Relaxed structures: Bi2Sb2Se3Te3

Sheets with different numbers of (001) layers were taken from layered Bi2Sb2Se3Te3, stacked as in the bulk. Indices refer to the conventional cell of the ordered crystal (Pm). Each sheet stands free in vacuum, and its atoms and in-plane lattice relaxed.

Bi2Sb2Se3Te3 (Pm), relaxed in PBE+D3(BJ) (VASP):
{"group": "Pm", "cell": {"a": 7.28, "b": 4.204, "c": 10.077, "beta": 103.86}, "sites": [["Bi", "1a", 0.5982, 0, 0.7955], ["Bi", "1b", 0.9036, 0.5, 0.201], ["Sb", "1a", 0.4012, 0, 0.2172], ["Sb", "1b", 0.0911, 0.5, 0.7781], ["Se", "1a", 0.2053, 0, 0.6295], ["Se", "1b", 0.2947, 0.5, 0.3666], ["Se", "1b", 0.7168, 0.5, 0.6343], ["Te", "1a", 0.0066, 0, 0.9884], ["Te", "1a", 0.7909, 0, 0.3866], ["Te", "1b", 0.4916, 0.5, 0.0027]]}

Bi2Sb2Se3Te3 (Pm), relaxed in PBEsol+D3 (SIESTA):
{"group": "Pm", "cell": {"a": 7.324, "b": 4.234, "c": 9.893, "beta": 104.17}, "sites": [["Bi", "1a", 0.5961, 0, 0.7925], ["Bi", "1b", 0.9066, 0.5, 0.2042], ["Sb", "1a", 0.4007, 0, 0.2189], ["Sb", "1b", 0.0927, 0.5, 0.7776], ["Se", "1a", 0.2054, 0, 0.6237], ["Se", "1b", 0.2954, 0.5, 0.3736], ["Se", "1b", 0.7132, 0.5, 0.6294], ["Te", "1a", 0.0051, 0, 0.9878], ["Te", "1a", 0.7923, 0, 0.3896], ["Te", "1b", 0.4924, 0.5, 0.0027]]}

A sheet of Bi2Sb2Se3Te3 (Pm), 1 layer, relaxed in PBE+D3(BJ) (VASP):
10
Lattice="4.1767 0 0 0 7.2402 0 0 0 20.4077" pbc="T T F"
Te 0 4.778 6.443
Se 2.088 1.264 6.713
Sb 0 2.403 8.173
Bi 2.088 6.047 8.289
Te 2.088 3.57 10.27
Te 0 0.056 10.354
Bi 0 4.834 12.336
Sb 2.088 1.182 12.455
Se 0 2.342 13.9
Se 2.088 6.105 13.904

A sheet of Bi2Sb2Se3Te3 (Pm), 1 layer, relaxed in PBEsol+D3 (SIESTA):
10
Lattice="4.19 0 0 0 7.2534 0 0 0 20.4077" pbc="T T F"
Te 0 4.795 6.459
Se 2.095 1.258 6.71
Sb 0 2.408 8.192
Bi 2.095 6.062 8.292
Te 2.095 3.58 10.272
Te 0 0.051 10.35
Bi 0 4.839 12.334
Sb 2.095 1.189 12.429
Se 0 2.355 13.896
Se 2.095 6.103 13.901

A sheet of Bi2Sb2Se3Te3 (Pm), 2 layers, relaxed in PBE+D3(BJ) (VASP):
20
Lattice="4.1882 0 0 0 7.2571 0 0 0 30.2098" pbc="T T F"
Te 0 4.786 6.431
Se 2.094 1.256 6.694
Sb 0 2.393 8.146
Bi 2.094 6.054 8.269
Te 2.094 3.559 10.234
Te 0 0.061 10.337
Bi 0 4.827 12.276
Sb 2.094 1.182 12.432
Se 0 2.37 13.889
Se 2.094 6.079 13.853
Te 0 7.221 16.312
Se 2.094 3.678 16.513
Sb 0 4.813 17.992
Bi 2.094 1.233 18.144
Te 2.094 5.991 20.084
Te 0 2.481 20.198
Bi 0 0.007 22.157
Sb 2.094 3.606 22.288
Se 2.094 1.275 23.721
Se 0 4.768 23.723

A sheet of Bi2Sb2Se3Te3 (Pm), 2 layers, relaxed in PBEsol+D3 (SIESTA):
20
Lattice="4.2091 0 0 0 7.284 0 0 0 30.2098" pbc="T T F"
Te 0 4.818 6.544
Se 2.105 1.258 6.787
Sb 0 2.409 8.257
Bi 2.105 6.089 8.365
Te 2.105 3.583 10.325
Te 0 0.061 10.426
Bi 0 4.845 12.354
Sb 2.105 1.202 12.491
Se 2.105 6.09 13.925
Se 0 2.398 13.969
Te 0 7.249 16.26
Se 2.105 3.676 16.42
Sb 0 4.82 17.924
Bi 2.105 1.243 18.061
Te 2.105 6.012 19.994
Te 0 2.476 20.109
Bi 0 7.278 22.065
Sb 2.105 3.619 22.169
Se 2.105 1.26 23.623
Se 0 4.789 23.624
